AgZnNO4 (I-4)

This crystal was modelled from AgZnPO4 (I-4) by replacing P by N.

HSE06: hybrid DFT (our DFT code), gave the structure
r2SCAN: meta-GGA DFT (our DFT code), relaxed for itself
PBEsol+U: plane-wave DFT (VASP; U = 7.5 eV on Zn d), relaxed for itself
RPA@r2SCAN: random-phase approximation (VASP), at the HSE06 geometry

Computing times, on virtual CPUs of a shared AMD EPYC server
Method | k-points | One run
HSE06 (our DFT code) | 9×9×9 | 79 s on 8 CPUs
HSE06 (VASP) | 3×3×3 | not given
r2SCAN (our DFT code) | 9×9×9 | 64 s on 1 CPU
PBEsol+U (VASP) | 9×9×9 | not given
TPSS (VASP) | 9×9×9 | not given
v2-sregTM (VASP) | 9×9×9 | not given
RPA@r2SCAN (VASP) | n/a | not given
One run is the wall time to compute the 7-atom cell from scratch, at fixed geometry with those k-points, plus any analysis of its bands, orbitals and charges, which differs between methods. Semilocal runs correct the energies, forces and stresses of HSE06 (VASP) for a coarse k-mesh, and a single run's time leaves them out. The RPA's time for a cell covers about twenty starts of its program, on the primitive cell and several k-meshes, which count as one run.

The RPA's numerical error is about 5 meV per atom in a crystal with a clear gap and 15 in one without, or at times three times that, so it doesn't resolve smaller differences.

data_AgZnNO4
_symmetry_space_group_name_H-M 'I-4'
_symmetry_Int_Tables_number 82
_cell_length_a 5.09
_cell_length_b 5.09
_cell_length_c 6.847
_cell_angle_alpha 90
_cell_angle_beta 90
_cell_angle_gamma 90
loop_
_atom_site_label
_atom_site_fract_x
_atom_site_fract_y
_atom_site_fract_z
O1 0.3728 0.1825 0.1389
N1 0.5 0 0.25
Zn1 0 0 0.5
Ag1 0 0 0

Zn has 4 O at 1.98 Å; Ag has 4 O at 2.32 Å; N has 4 O at 1.36 Å.

Property | Method and value
Band gap (eV) | HSE06 gives 3.41, r2SCAN gives 1.87, PBEsol+U gives 1.70
Formation energy (eV/atom) | HSE06 gives −0.336, r2SCAN gives −0.375, RPA@r2SCAN gives −0.355
Volume per atom (Å³) | HSE06 gives 12.67, r2SCAN gives 12.42, PBEsol+U gives 11.89
Harmonic-mean electron mass (m_e) | r2SCAN gives 0.405
Harmonic-mean hole mass (m_e) | r2SCAN gives 3.15

In HSE06 the gap is indirect; the conduction edge is mainly Ag s, O s and Zn s. Local-orbital PBEsol in the program SIESTA has no result, as it relaxes the crystal to another structure. The cohesive energies that follow leave out zero-point motion and spin-orbit coupling. Auxiliary-field quantum Monte Carlo (AFQMC, in our DFT code with VASP) gives a cohesive energy of 3.24 ± 0.09 eV/atom at the HSE06 geometry, while PBEsol gives 3.73, r2SCAN gives 3.27, Hartree-Fock gives 1.24 and the RPA on Hartree-Fock's orbitals gives 2.77.

At 0 K, PBEsol in our DFT code finds it unstable against strain.